Relaxed structures: Ca2IrPt3Al4

In Ca2IrPt3Al4, one Al atom in 12 (site 1 of 3) was replaced by Si, Ga or Sn. All runs used one cell of 30 atoms, in which the atoms and the lattice relaxed.

Ca2IrPt3Al4 (C222), relaxed in r2SCAN:
{"group": "C222", "cell": {"a": 5.985, "b": 5.987, "c": 10.274}, "sites": [["Al", "2c", 0, 0.5, 0.5], ["Al", "2d", 0, 0, 0.5], ["Al", "4k", 0.25, 0.25, 0.8756], ["Ca", "4k", 0.25, 0.25, 0.2413], ["Ir", "2a", 0, 0, 0], ["Pt", "2b", 0, 0.5, 0], ["Pt", "4k", 0.25, 0.25, 0.6335]]}

Ca2IrPt3Al4 (C222), relaxed in PBEsol:
{"group": "C222", "cell": {"a": 5.936, "b": 5.939, "c": 10.317}, "sites": [["Al", "2c", 0, 0.5, 0.5], ["Al", "2d", 0, 0, 0.5], ["Al", "4k", 0.25, 0.25, 0.8742], ["Ca", "4k", 0.25, 0.25, 0.2412], ["Ir", "2a", 0, 0, 0], ["Pt", "2b", 0, 0.5, 0], ["Pt", "4k", 0.25, 0.25, 0.6341]]}

Ca2IrPt3Al4 (started in C222), relaxed in HSE06:
{"group": "P-4m2", "cell": {"a": 4.234, "c": 10.267}, "sites": [["Al", "1c", 0.5, 0.5, 0.5], ["Al", "1d", 0, 0, 0.5], ["Al", "2g", 0, 0.5, 0.1237], ["Ca", "2g", 0, 0.5, 0.759], ["Ir", "1a", 0, 0, 0], ["Pt", "1b", 0.5, 0.5, 0], ["Pt", "2g", 0, 0.5, 0.3664]]}

Si substituting for Al (site 1 of 3) in Ca2IrPt3Al4 (C222), 1 in 12, relaxed in r2SCAN:
{"group": "C222", "cell": {"a": 5.994, "b": 17.996, "c": 10.188}, "sites": [["Al", "2c", 0, 0.5, 0.5], ["Al", "4h", 0, 0.1671, 0.5], ["Al", "4h", 0, 0.3353, 0.5], ["Al", "4k", 0.25, 0.25, 0.8745], ["Al", "8l", 0.2494, 0.4164, 0.1252], ["Ca", "4k", 0.25, 0.25, 0.2429], ["Ca", "8l", 0.2499, 0.0831, 0.757], ["Ir", "2b", 0, 0.5, 0], ["Ir", "4g", 0, 0.1668, 0], ["Pt", "2a", 0, 0, 0], ["Pt", "4g", 0, 0.3331, 0], ["Pt", "4k", 0.25, 0.25, 0.6313], ["Pt", "8l", 0.2427, 0.0806, 0.3694], ["Si", "2d", 0, 0, 0.5]]}

Si substituting for Al (site 1 of 3) in Ca2IrPt3Al4 (C222), 1 in 12, relaxed in PBEsol:
{"group": "C222", "cell": {"a": 5.948, "b": 17.862, "c": 10.22}, "sites": [["Al", "2c", 0, 0.5, 0.5], ["Al", "4h", 0, 0.1672, 0.5], ["Al", "4h", 0, 0.3352, 0.5], ["Al", "4k", 0.25, 0.25, 0.8736], ["Al", "8l", 0.2494, 0.4165, 0.1267], ["Ca", "4k", 0.25, 0.25, 0.2424], ["Ca", "8l", 0.2497, 0.4168, 0.7575], ["Ir", "2b", 0, 0.5, 0], ["Ir", "4g", 0, 0.1667, 0], ["Pt", "2a", 0, 0, 0], ["Pt", "4g", 0, 0.3332, 0], ["Pt", "4k", 0.25, 0.25, 0.6322], ["Pt", "8l", 0.2421, 0.0805, 0.369], ["Si", "2d", 0, 0, 0.5]]}

Si substituting for Al (site 1 of 3) in Ca2IrPt3Al4 (C222), 1 in 12, relaxed in HSE06:
{"group": "C222", "cell": {"a": 5.995, "b": 17.998, "c": 10.177}, "sites": [["Al", "2c", 0, 0.5, 0.5], ["Al", "4h", 0, 0.1663, 0.5], ["Al", "4h", 0, 0.3359, 0.5], ["Al", "4k", 0.25, 0.25, 0.8743], ["Al", "8l", 0.2493, 0.4162, 0.1242], ["Ca", "4k", 0.25, 0.25, 0.2435], ["Ca", "8l", 0.2499, 0.083, 0.7573], ["Ir", "2b", 0, 0.5, 0], ["Ir", "4g", 0, 0.167, 0], ["Pt", "2a", 0, 0, 0], ["Pt", "4g", 0, 0.3328, 0], ["Pt", "4k", 0.25, 0.25, 0.6303], ["Pt", "8l", 0.2428, 0.0802, 0.3687], ["Si", "2d", 0, 0, 0.5]]}

Ga substituting for Al (site 1 of 3) in Ca2IrPt3Al4 (C222), 1 in 12, relaxed in r2SCAN:
{"group": "C222", "cell": {"a": 5.992, "b": 17.985, "c": 10.253}, "sites": [["Al", "2c", 0, 0.5, 0.5], ["Al", "4h", 0, 0.167, 0.5], ["Al", "4h", 0, 0.3332, 0.5], ["Al", "4k", 0.25, 0.25, 0.8756], ["Al", "8l", 0.2496, 0.4166, 0.1243], ["Ca", "4k", 0.25, 0.25, 0.2414], ["Ca", "8l", 0.2496, 0.0832, 0.7578], ["Ga", "2d", 0, 0, 0.5], ["Ir", "2b", 0, 0.5, 0], ["Ir", "4g", 0, 0.1667, 0], ["Pt", "2a", 0, 0, 0], ["Pt", "4g", 0, 0.3332, 0], ["Pt", "4k", 0.25, 0.25, 0.6332], ["Pt", "8l", 0.2477, 0.416, 0.3661]]}

Ga substituting for Al (site 1 of 3) in Ca2IrPt3Al4 (C222), 1 in 12, relaxed in PBEsol:
{"group": "C222", "cell": {"a": 5.942, "b": 17.839, "c": 10.295}, "sites": [["Al", "2c", 0, 0.5, 0.5], ["Al", "4h", 0, 0.1668, 0.5], ["Al", "4h", 0, 0.3332, 0.5], ["Al", "4k", 0.25, 0.25, 0.8741], ["Al", "8l", 0.2496, 0.4166, 0.1257], ["Ca", "4k", 0.25, 0.25, 0.2413], ["Ca", "8l", 0.2496, 0.0832, 0.7581], ["Ga", "2d", 0, 0, 0.5], ["Ir", "2b", 0, 0.5, 0], ["Ir", "4g", 0, 0.1667, 0], ["Pt", "2a", 0, 0, 0], ["Pt", "4g", 0, 0.3332, 0], ["Pt", "4k", 0.25, 0.25, 0.6338], ["Pt", "8l", 0.2478, 0.416, 0.3654]]}

Ga substituting for Al (site 1 of 3) in Ca2IrPt3Al4 (C222), 1 in 12, relaxed in HSE06:
{"group": "C222", "cell": {"a": 5.994, "b": 17.984, "c": 10.252}, "sites": [["Al", "2c", 0, 0.5, 0.5], ["Al", "4h", 0, 0.1667, 0.5], ["Al", "4h", 0, 0.3332, 0.5], ["Al", "4k", 0.25, 0.25, 0.8761], ["Al", "8l", 0.2495, 0.4165, 0.1235], ["Ca", "4k", 0.25, 0.25, 0.2412], ["Ca", "8l", 0.2495, 0.0832, 0.7583], ["Ga", "2d", 0, 0, 0.5], ["Ir", "2b", 0, 0.5, 0], ["Ir", "4g", 0, 0.1667, 0], ["Pt", "2a", 0, 0, 0], ["Pt", "4g", 0, 0.3332, 0], ["Pt", "4k", 0.25, 0.25, 0.6332], ["Pt", "8l", 0.2471, 0.4159, 0.3657]]}

Sn substituting for Al (site 1 of 3) in Ca2IrPt3Al4 (C222), 1 in 12, relaxed in r2SCAN:
{"group": "C222", "cell": {"a": 6.021, "b": 18.075, "c": 10.293}, "sites": [["Al", "2c", 0, 0.5, 0.5], ["Al", "4h", 0, 0.1685, 0.5], ["Al", "4h", 0, 0.3312, 0.5], ["Al", "4k", 0.25, 0.25, 0.8766], ["Al", "8l", 0.2488, 0.4163, 0.1228], ["Ca", "4k", 0.25, 0.25, 0.24], ["Ca", "8l", 0.2495, 0.4161, 0.7606], ["Ir", "2b", 0, 0.5, 0], ["Ir", "4g", 0, 0.1669, 0], ["Pt", "2a", 0, 0, 0], ["Pt", "4g", 0, 0.3328, 0], ["Pt", "4k", 0.25, 0.25, 0.6346], ["Pt", "8l", 0.2377, 0.4123, 0.3628], ["Sn", "2d", 0, 0, 0.5]]}

Sn substituting for Al (site 1 of 3) in Ca2IrPt3Al4 (C222), 1 in 12, relaxed in PBEsol:
{"group": "C222", "cell": {"a": 5.972, "b": 17.941, "c": 10.328}, "sites": [["Al", "2c", 0, 0.5, 0.5], ["Al", "4h", 0, 0.1684, 0.5], ["Al", "4h", 0, 0.331, 0.5], ["Al", "4k", 0.25, 0.25, 0.8753], ["Al", "8l", 0.2489, 0.4163, 0.124], ["Ca", "4k", 0.25, 0.25, 0.2395], ["Ca", "8l", 0.2498, 0.4162, 0.7609], ["Ir", "2b", 0, 0.5, 0], ["Ir", "4g", 0, 0.1669, 0], ["Pt", "2a", 0, 0, 0], ["Pt", "4g", 0, 0.3328, 0], ["Pt", "4k", 0.25, 0.25, 0.6353], ["Pt", "8l", 0.2376, 0.4123, 0.3623], ["Sn", "2d", 0, 0, 0.5]]}

Sn substituting for Al (site 1 of 3) in Ca2IrPt3Al4 (C222), 1 in 12, relaxed in HSE06:
{"group": "C222", "cell": {"a": 6.019, "b": 18.059, "c": 10.299}, "sites": [["Al", "2c", 0, 0.5, 0.5], ["Al", "4h", 0, 0.1681, 0.5], ["Al", "4h", 0, 0.3315, 0.5], ["Al", "4k", 0.25, 0.25, 0.8769], ["Al", "8l", 0.2485, 0.4162, 0.1221], ["Ca", "4k", 0.25, 0.25, 0.2399], ["Ca", "8l", 0.2497, 0.0838, 0.7606], ["Ir", "2b", 0, 0.5, 0], ["Ir", "4g", 0, 0.1669, 0], ["Pt", "2a", 0, 0, 0], ["Pt", "4g", 0, 0.3327, 0], ["Pt", "4k", 0.25, 0.25, 0.6344], ["Pt", "8l", 0.2377, 0.4125, 0.3624], ["Sn", "2d", 0, 0, 0.5]]}
